Relaxed structures: TiHfTaGe6

Hydrostatic pressure was applied to TiHfTaGe6. The atoms and the lattice relaxed at each pressure.

TiHfTaGe6 (P2), relaxed in N12 (VASP):
{"group": "P2", "cell": {"a": 4.918, "b": 6.795, "c": 4.928, "beta": 119.8}, "sites": [["Ge", "2e", 0.1668, 0.328, 0.8382], ["Ge", "2e", 0.3341, 0.6691, 0.1599], ["Ge", "2e", 0.3381, 0.003, 0.6736], ["Hf", "1b", 0, 0.6654, 0.5], ["Ta", "1d", 0.5, 0.3352, 0.5], ["Ti", "1a", 0, 0.9992, 0]]}

TiHfTaGe6 (P2), at 1.5 GPa, relaxed in r2SCAN (our DFT code):
{"group": "P2", "cell": {"a": 4.96, "b": 6.832, "c": 4.97, "beta": 119.76}, "sites": [["Ge", "2e", 0.1674, 0.328, 0.838], ["Ge", "2e", 0.3347, 0.6686, 0.1599], ["Ge", "2e", 0.3383, 0.0034, 0.6737], ["Hf", "1b", 0, 0.6652, 0.5], ["Ta", "1d", 0.5, 0.3351, 0.5], ["Ti", "1a", 0, 0.9998, 0]]}

TiHfTaGe6 (P2), at 1.5 GPa, relaxed in PBEsol (our DFT code):
{"group": "P2", "cell": {"a": 4.927, "b": 6.808, "c": 4.938, "beta": 119.81}, "sites": [["Ge", "2e", 0.1671, 0.328, 0.8378], ["Ge", "2e", 0.3338, 0.669, 0.1605], ["Ge", "2e", 0.3374, 0.003, 0.6723], ["Hf", "1b", 0, 0.6651, 0.5], ["Ta", "1d", 0.5, 0.3352, 0.5], ["Ti", "1a", 0, 0.9997, 0]]}

TiHfTaGe6 (P2), at 1.5 GPa, relaxed in HSE06 (our DFT code):
{"group": "P2", "cell": {"a": 4.951, "b": 6.822, "c": 4.963, "beta": 119.75}, "sites": [["Ge", "2e", 0.1672, 0.3276, 0.8381], ["Ge", "2e", 0.3348, 0.6688, 0.1597], ["Ge", "2e", 0.339, 0.0035, 0.6747], ["Hf", "1b", 0, 0.6653, 0.5], ["Ta", "1d", 0.5, 0.335, 0.5], ["Ti", "1a", 0, 0.9999, 0]]}

TiHfTaGe6 (P2), at 3 GPa, relaxed in r2SCAN (our DFT code):
{"group": "P2", "cell": {"a": 4.942, "b": 6.813, "c": 4.952, "beta": 119.77}, "sites": [["Ge", "2e", 0.1676, 0.328, 0.8381], ["Ge", "2e", 0.3347, 0.6687, 0.1599], ["Ge", "2e", 0.3383, 0.0033, 0.6738], ["Hf", "1b", 0, 0.6651, 0.5], ["Ta", "1d", 0.5, 0.3351, 0.5], ["Ti", "1a", 0, 0.9998, 0]]}

TiHfTaGe6 (P2), at 3 GPa, relaxed in PBEsol (our DFT code):
{"group": "P2", "cell": {"a": 4.909, "b": 6.789, "c": 4.92, "beta": 119.81}, "sites": [["Ge", "2e", 0.1672, 0.328, 0.8379], ["Ge", "2e", 0.3338, 0.6691, 0.1605], ["Ge", "2e", 0.3374, 0.0029, 0.6724], ["Hf", "1b", 0, 0.6651, 0.5], ["Ta", "1d", 0.5, 0.3352, 0.5], ["Ti", "1a", 0, 0.9997, 0]]}

TiHfTaGe6 (P2), at 3 GPa, relaxed in HSE06 (our DFT code):
{"group": "P2", "cell": {"a": 4.933, "b": 6.803, "c": 4.945, "beta": 119.75}, "sites": [["Ge", "2e", 0.1674, 0.3276, 0.8382], ["Ge", "2e", 0.3347, 0.6689, 0.1596], ["Ge", "2e", 0.339, 0.0033, 0.6747], ["Hf", "1b", 0, 0.6653, 0.5], ["Ta", "1d", 0.5, 0.335, 0.5], ["Ti", "1a", 0, 0.9999, 0]]}

TiHfTaGe6 (P2), at 4.5 GPa, relaxed in r2SCAN (our DFT code):
{"group": "P2", "cell": {"a": 4.924, "b": 6.794, "c": 4.935, "beta": 119.77}, "sites": [["Ge", "2e", 0.1678, 0.3279, 0.8382], ["Ge", "2e", 0.3346, 0.6689, 0.1598], ["Ge", "2e", 0.3383, 0.0032, 0.6739], ["Hf", "1b", 0, 0.6651, 0.5], ["Ta", "1d", 0.5, 0.3351, 0.5], ["Ti", "1a", 0, 0.9998, 0]]}

TiHfTaGe6 (P2), at 4.5 GPa, relaxed in PBEsol (our DFT code):
{"group": "P2", "cell": {"a": 4.892, "b": 6.77, "c": 4.903, "beta": 119.81}, "sites": [["Ge", "2e", 0.1674, 0.328, 0.838], ["Ge", "2e", 0.3338, 0.6692, 0.1604], ["Ge", "2e", 0.3373, 0.0028, 0.6725], ["Hf", "1b", 0, 0.6651, 0.5], ["Ta", "1d", 0.5, 0.3352, 0.5], ["Ti", "1a", 0, 0.9997, 0]]}

TiHfTaGe6 (P2), at 4.5 GPa, relaxed in N12 (VASP):
{"group": "P2", "cell": {"a": 4.868, "b": 6.74, "c": 4.879, "beta": 119.8}, "sites": [["Ge", "2e", 0.1673, 0.3279, 0.8385], ["Ge", "2e", 0.334, 0.6694, 0.1598], ["Ge", "2e", 0.3379, 0.0028, 0.6736], ["Hf", "1b", 0, 0.6652, 0.5], ["Ta", "1d", 0.5, 0.3353, 0.5], ["Ti", "1a", 0, 0.9992, 0]]}

TiHfTaGe6 (P2), at 4.5 GPa, relaxed in HSE06 (our DFT code):
{"group": "P2", "cell": {"a": 4.917, "b": 6.785, "c": 4.929, "beta": 119.75}, "sites": [["Ge", "2e", 0.1676, 0.3276, 0.8383], ["Ge", "2e", 0.3347, 0.669, 0.1596], ["Ge", "2e", 0.3389, 0.0032, 0.6747], ["Hf", "1b", 0, 0.6653, 0.5], ["Ta", "1d", 0.5, 0.335, 0.5], ["Ti", "1a", 0, 0.9999, 0]]}
